Trigonal Au5Pd3Sn8 from first principles

Au5Pd3Sn8 was modelled from Au5Cu3Sn8 (P-3m1; itself made from AuSn by substitution) by replacing Cu by Pd.

How was it computed?
Structure relaxed by PBEsol in the program Quantum ESPRESSO. Relaxed separately: the machine-learned potential PET-OMat-S.

Computing times, on virtual CPUs of a shared server
Method | k-points | One run
PBEsol (Quantum ESPRESSO) | 8×8×2 | 4.4 min on 16 CPUs
r2SCAN (VASP) | 8×8×2 | not given
PET-OMat-S | n/a | under 1 s on 1 CPU
One run is the wall time to compute the 16-atom cell from scratch, at fixed geometry with those k-points, plus any analysis of its bands, orbitals and charges, which differs between methods.

The density of states is a broadened average over interpolated bands, and can be 20% or more from the value at the Fermi level itself.

Where are the atoms?
The crystal is trigonal (P-3m1). Its primitive cell in POSCAR format:
Au5Pd3Sn8
1.0
4.1922 0 0
-2.0961 3.6306 0
0 0 22.3371
Pd Sn Au
3 8 5
Direct
0 0 0.876
0 0 0.124
0 0 0.5
0.6667 0.3333 0.8181
0.3333 0.6667 0.688
0.6667 0.3333 0.066
0.3333 0.6667 0.934
0.6667 0.3333 0.312
0.3333 0.6667 0.1819
0.6667 0.3333 0.5578
0.3333 0.6667 0.4422
0 0 0.752
0 0 0.6237
0 0 0
0 0 0.248
0 0 0.3763

What does the calculation predict?
Method | Formation energy (eV/atom) | Volume per atom (Å³) | Bulk modulus (GPa) | Density of states within 0.4 eV of E_F (states/eV per atom)
PBEsol | −0.344 | 21.25 | n/a | 0.38
PET-OMat-S | −0.317 | 22.55 | 77 | n/a

It has no band gap in PBEsol.

What is known of its stability?
At 0 K, PET-OMat-S finds no imaginary vibration in a supercell of 64 atoms.